Relaxed structures: LuNbO4

In LuNbO4, one Lu atom in 4 was replaced by Pd, Sb or Re. All runs used one cell of 24 atoms, in which the atoms and the lattice relaxed.

LuNbO4 (C2/c), relaxed in SG4 (VASP):
{"group": "C2/c", "cell": {"a": 6.943, "b": 10.801, "c": 5.027, "beta": 131.59}, "sites": [["Lu", "4e", 0, 0.1291, 0.75], ["Nb", "4e", 0, 0.3936, 0.25], ["O", "8f", 0.1616, 0.2882, 0.1601], ["O", "8f", 0.2488, 0.4685, 0.7115]]}

Pd substituting for Lu in LuNbO4 (C2/c), 1 in 4, spin-polarized, relaxed in HSE06 (our DFT code):
24
Lattice="0.1367 -5.4758 3.7588 0.1367 5.4758 3.7588 -6.8868 0 -0.0692" pbc="T T T"
O -2.461 -0.353 0.816
Nb -4.27 1.113 0.896
O -6.079 -0.353 0.977
O -4.521 -2.242 2.421
O -1.042 3.138 2.608
Nb -5.992 -1.117 2.744
O -4.149 0.376 2.7
Lu -2.508 -1.395 2.827
O -0.837 0.352 2.899
O -0.475 -2.338 3.013
O -3.882 3.234 3.131
O -6.065 2.149 4.301
O -2.739 -3.184 4.362
O -6.007 -0.47 4.504
Lu -0.69 -4.028 4.69
Nb -0.69 1.063 4.69
Pd -4.133 1.868 4.655
O -2.26 -0.47 4.806
O -5.528 -3.184 4.949
O -2.202 2.149 5.009
Lu -5.758 -1.395 6.483
O -0.543 0.352 6.481
Nb -2.275 -1.117 6.566
O -4.118 0.376 6.611

Pd substituting for Lu in LuNbO4 (C2/c), 1 in 4, spin-polarized, relaxed in PBEsol (our DFT code):
24
Lattice="0.1256 -5.4316 3.7363 0.1256 5.4316 3.7363 -6.8842 0 -0.0486" pbc="T T T"
O -2.482 -0.337 0.83
Nb -4.271 1.109 0.904
O -6.06 -0.337 0.978
O -4.517 -2.232 2.437
O -1.041 3.078 2.603
O -4.15 0.378 2.731
Lu -2.509 -1.393 2.81
Nb -5.997 -1.113 2.754
O -0.846 0.332 2.865
O -0.492 -2.354 2.989
O -3.9 3.199 3.107
O -2.741 -3.136 4.345
O -6.072 2.152 4.27
O -6.023 -0.454 4.517
Pd -4.146 1.836 4.64
Lu -0.704 -3.995 4.664
Nb -0.704 1.068 4.664
O -2.268 -0.454 4.763
O -5.551 -3.136 4.935
O -2.22 2.152 5.01
Lu -5.782 -1.393 6.47
Nb -2.294 -1.113 6.526
O -0.561 0.332 6.463
O -4.141 0.378 6.549

Pd substituting for Lu in LuNbO4 (C2/c), 1 in 4, spin-polarized, relaxed in r2SCAN (our DFT code):
24
Lattice="0.1259 -5.4611 3.7442 0.1259 5.4611 3.7442 -6.928 0 -0.0478" pbc="T T T"
O -2.479 -0.352 0.82
Nb -4.298 1.132 0.906
O -6.118 -0.352 0.993
O -4.542 -2.243 2.449
O -1.042 3.106 2.605
O -4.164 0.384 2.716
Lu -2.529 -1.392 2.82
Nb -6.035 -1.138 2.757
O -0.866 0.345 2.885
O -0.501 -2.356 3
O -3.929 3.218 3.108
O -6.115 2.167 4.289
O -2.754 -3.16 4.359
O -6.046 -0.459 4.511
Lu -0.709 -4.025 4.674
Nb -0.709 1.081 4.674
Pd -4.173 1.838 4.65
O -2.299 -0.459 4.789
O -5.591 -3.16 4.942
O -2.23 2.167 5.012
Lu -5.816 -1.392 6.481
Nb -2.31 -1.138 6.543
O -0.552 0.345 6.463
O -4.182 0.384 6.585

Pd substituting for Lu in LuNbO4 (C2/c), 1 in 4, spin-polarized, relaxed in r2SCAN+D3(BJ)-ATM (our DFT code):
24
Lattice="0.1239 -5.4421 3.7353 0.1239 5.4421 3.7353 -6.9183 0 -0.0443" pbc="T T T"
O -2.48 -0.348 0.819
Nb -4.293 1.13 0.906
O -6.106 -0.348 0.993
O -4.536 -2.24 2.448
O -1.041 3.088 2.604
O -4.16 0.383 2.716
Lu -2.527 -1.388 2.813
Nb -6.027 -1.136 2.756
O -0.865 0.341 2.878
O -0.503 -2.354 2.987
O -3.926 3.202 3.1
O -6.106 2.163 4.278
O -2.751 -3.143 4.353
O -6.039 -0.454 4.506
Pd -4.169 1.827 4.641
Lu -0.71 -4.011 4.664
Nb -0.71 1.082 4.664
O -2.299 -0.454 4.777
O -5.588 -3.143 4.929
O -2.232 2.163 5.004
O -0.555 0.341 6.45
Lu -5.811 -1.388 6.47
Nb -2.311 -1.136 6.527
O -4.178 0.383 6.567

Sb substituting for Lu in LuNbO4 (C2/c), 1 in 4, relaxed in HSE06 (our DFT code):
24
Lattice="0.1609 -5.4616 3.8159 0.1609 5.4616 3.8159 -6.9607 0 -0.112" pbc="T T T"
O -2.393 -0.359 0.783
Nb -4.31 1.114 0.884
O -6.228 -0.359 0.985
O -4.567 -2.295 2.374
O -1.075 3.157 2.532
O -4.175 0.259 2.573
Nb -6.029 -1.108 2.735
Lu -2.484 -1.401 2.852
O -0.858 0.365 2.974
O -0.424 -2.304 3.164
O -3.893 3.166 3.21
O -6.236 2.297 4.292
O -2.746 -3.178 4.376
O -5.967 -0.407 4.496
Sb -4.149 1.705 4.7
Lu -0.669 -4.03 4.756
Nb -0.669 1.091 4.756
O -2.332 -0.407 4.904
O -5.552 -3.178 5.023
O -2.063 2.297 5.108
Lu -5.815 -1.401 6.548
O -0.48 0.365 6.538
Nb -2.269 -1.108 6.665
O -4.123 0.259 6.827

Sb substituting for Lu in LuNbO4 (C2/c), 1 in 4, relaxed in PBEsol (our DFT code):
24
Lattice="0.1422 -5.4204 3.7961 0.1422 5.4204 3.7961 -6.9313 0 -0.0785" pbc="T T T"
O -2.416 -0.343 0.802
Nb -4.297 1.116 0.9
O -6.177 -0.343 0.998
O -4.544 -2.287 2.422
O -1.074 3.115 2.509
O -4.154 0.278 2.621
Lu -2.484 -1.397 2.838
Nb -6.002 -1.113 2.757
Lu -5.967 4.023 2.758
O -0.865 0.347 2.947
O -0.445 -2.306 3.166
O -3.907 3.134 3.174
O -6.226 2.304 4.307
O -2.744 -3.134 4.362
O -5.927 -0.379 4.528
Lu -0.689 -4.002 4.735
Nb -0.689 1.084 4.735
Sb -4.154 1.598 4.696
O -2.381 -0.379 4.864
O -5.565 -3.134 5.03
O -2.083 2.304 5.085
O -0.512 0.347 6.524
Nb -2.307 -1.113 6.635
O -4.155 0.278 6.771

Sb substituting for Lu in LuNbO4 (C2/c), 1 in 4, relaxed in r2SCAN (our DFT code):
24
Lattice="0.1478 -5.4542 3.8035 0.1478 5.4542 3.8035 -6.9863 0 -0.0867" pbc="T T T"
O -2.398 -0.358 0.79
Nb -4.33 1.135 0.897
O -6.261 -0.358 1.003
O -4.576 -2.305 2.402
O -1.072 3.139 2.527
O -4.183 0.262 2.586
Nb -6.057 -1.132 2.749
Lu -2.501 -1.394 2.849
O -0.888 0.366 2.963
O -0.453 -2.315 3.157
O -3.935 3.149 3.195
O -6.262 2.313 4.309
O -2.757 -3.159 4.375
O -5.992 -0.403 4.508
Lu -0.689 -4.029 4.743
Nb -0.689 1.107 4.743
Sb -4.182 1.676 4.7
O -2.372 -0.403 4.892
O -5.606 -3.159 5.025
O -2.101 2.313 5.092
O -0.489 0.366 6.524
Lu -5.862 -1.394 6.551
Nb -2.306 -1.132 6.651
O -4.18 0.262 6.814

Sb substituting for Lu in LuNbO4 (C2/c), 1 in 4, relaxed in SG4 (VASP):
24
Lattice="0.1455 -5.4236 3.8015 0.1455 5.4236 3.8015 -6.928 0 -0.085" pbc="T T T"
O -2.418 -0.342 0.799
Nb -4.294 1.111 0.897
O -6.169 -0.342 0.995
O -4.546 -2.287 2.409
O -1.077 3.117 2.512
O -4.152 0.283 2.624
Lu -2.482 -1.399 2.839
Nb -5.995 -1.108 2.756
Lu -5.959 4.024 2.757
O -0.858 0.346 2.953
O -0.436 -2.306 3.169
O -3.896 3.136 3.187
O -6.217 2.298 4.306
O -2.745 -3.136 4.365
O -5.917 -0.378 4.527
Lu -0.684 -4.002 4.741
Nb -0.684 1.081 4.741
Sb -4.148 1.598 4.699
O -2.379 -0.378 4.871
O -5.551 -3.136 5.033
O -2.079 2.298 5.091
O -0.51 0.346 6.529
Nb -2.302 -1.108 6.642
O -4.144 0.283 6.774

Sb substituting for Lu in LuNbO4 (C2/c), 1 in 4, relaxed in r2SCAN+D3(BJ)-ATM (our DFT code):
24
Lattice="0.1459 -5.436 3.7962 0.1459 5.436 3.7962 -6.9713 0 -0.0837" pbc="T T T"
O -2.4 -0.354 0.792
Nb -4.321 1.131 0.897
O -6.242 -0.354 1.001
O -4.566 -2.302 2.403
O -1.07 3.124 2.523
O -4.176 0.263 2.589
Nb -6.044 -1.129 2.747
Lu -2.498 -1.39 2.844
O -0.884 0.362 2.956
O -0.454 -2.312 3.15
O -3.929 3.134 3.186
O -6.248 2.31 4.306
O -2.753 -3.143 4.37
O -5.979 -0.399 4.506
Lu -0.689 -4.015 4.735
Nb -0.689 1.104 4.735
Sb -4.175 1.659 4.693
O -2.371 -0.399 4.88
O -5.597 -3.143 5.016
O -2.101 2.31 5.08
Lu -5.851 -1.39 6.542
O -0.494 0.362 6.514
Nb -2.305 -1.129 6.639
O -4.173 0.263 6.797

Re substituting for Lu in LuNbO4 (C2/c), 1 in 4, spin-polarized, relaxed in HSE06 (our DFT code):
24
Lattice="0.1421 -5.4585 3.7268 0.1421 5.4585 3.7268 -6.9175 0 -0.0787" pbc="T T T"
O -2.533 -0.334 0.817
O -6.043 -0.334 0.948
Nb -4.288 1.102 0.883
O -4.551 -2.248 2.351
O -1.05 3.116 2.581
Nb -6.005 -1.12 2.725
Lu -5.92 4.058 2.702
Lu -2.514 -1.401 2.79
O -4.169 0.427 2.759
O -0.819 0.334 2.857
O -0.467 -2.342 2.989
O -3.883 3.211 3.141
O -6.104 2.152 4.238
O -2.761 -3.171 4.315
O -6.035 -0.473 4.476
Lu -0.687 -4.004 4.649
Nb -0.687 1.068 4.649
Re -4.146 1.813 4.609
O -2.257 -0.473 4.743
O -5.53 -3.171 4.904
O -2.188 2.152 4.981
O -0.555 0.334 6.441
Nb -2.287 -1.12 6.494
O -4.122 0.427 6.46

Re substituting for Lu in LuNbO4 (C2/c), 1 in 4, spin-polarized, relaxed in PBEsol (our DFT code):
24
Lattice="0.1298 -5.4099 3.7073 0.1298 5.4099 3.7073 -6.8926 0 -0.0563" pbc="T T T"
O -5.993 -0.308 0.933
O -2.557 -0.308 0.85
Nb -4.275 1.076 0.892
O -4.541 -2.245 2.313
O -1.058 3.047 2.589
Nb -5.991 -1.09 2.739
Lu -5.921 4.002 2.713
Lu -2.5 -1.408 2.777
O -0.81 0.303 2.816
O -4.179 0.43 2.829
O -0.47 -2.363 2.958
O -3.88 3.165 3.178
O -6.067 2.143 4.212
O -2.768 -3.114 4.297
O -6.044 -0.448 4.508
Lu -0.699 -3.958 4.627
Nb -0.699 1.067 4.627
Re -4.146 1.785 4.599
O -2.248 -0.448 4.69
O -5.523 -3.114 4.901
O -2.225 2.143 4.986
O -0.588 0.303 6.438
O -4.113 0.43 6.368
Nb -2.3 -1.09 6.459

Re substituting for Lu in LuNbO4 (C2/c), 1 in 4, spin-polarized, relaxed in r2SCAN (our DFT code):
24
Lattice="0.1328 -5.4425 3.7192 0.1328 5.4425 3.7192 -6.9378 0 -0.0605" pbc="T T T"
O -2.546 -0.329 0.831
Nb -4.303 1.106 0.892
O -6.06 -0.329 0.953
O -4.56 -2.257 2.353
O -1.049 3.081 2.589
Nb -6.032 -1.126 2.74
Lu -5.949 4.043 2.714
Lu -2.524 -1.4 2.789
O -0.833 0.325 2.846
O -4.182 0.428 2.788
O -0.487 -2.362 2.975
O -3.913 3.186 3.15
O -6.116 2.164 4.235
O -2.772 -3.145 4.318
O -6.058 -0.459 4.493
Lu -0.701 -3.997 4.641
Nb -0.701 1.085 4.641
Re -4.17 1.8 4.611
O -2.282 -0.459 4.729
O -5.569 -3.145 4.905
O -2.225 2.164 4.987
O -0.569 0.325 6.437
O -4.159 0.428 6.434
Nb -2.308 -1.126 6.482

Re substituting for Lu in LuNbO4 (C2/c), 1 in 4, spin-polarized, relaxed in r2SCAN+D3(BJ)-ATM (our DFT code):
24
Lattice="0.1311 -5.4252 3.712 0.1311 5.4252 3.712 -6.9274 0 -0.0576" pbc="T T T"
O -2.545 -0.326 0.831
Nb -4.297 1.103 0.892
O -6.049 -0.326 0.953
O -4.554 -2.254 2.353
O -1.049 3.064 2.588
Nb -6.024 -1.123 2.738
Lu -5.942 4.029 2.712
Lu -2.521 -1.396 2.784
O -0.833 0.321 2.84
O -4.177 0.425 2.788
O -0.487 -2.361 2.966
O -3.909 3.171 3.143
O -6.107 2.163 4.226
O -2.768 -3.13 4.313
O -6.05 -0.453 4.489
Lu -0.702 -3.985 4.633
Nb -0.702 1.086 4.633
Re -4.166 1.789 4.604
O -2.282 -0.453 4.719
O -5.563 -3.13 4.895
O -2.225 2.163 4.982
O -0.571 0.321 6.425
O -4.154 0.425 6.42
Nb -2.308 -1.123 6.47
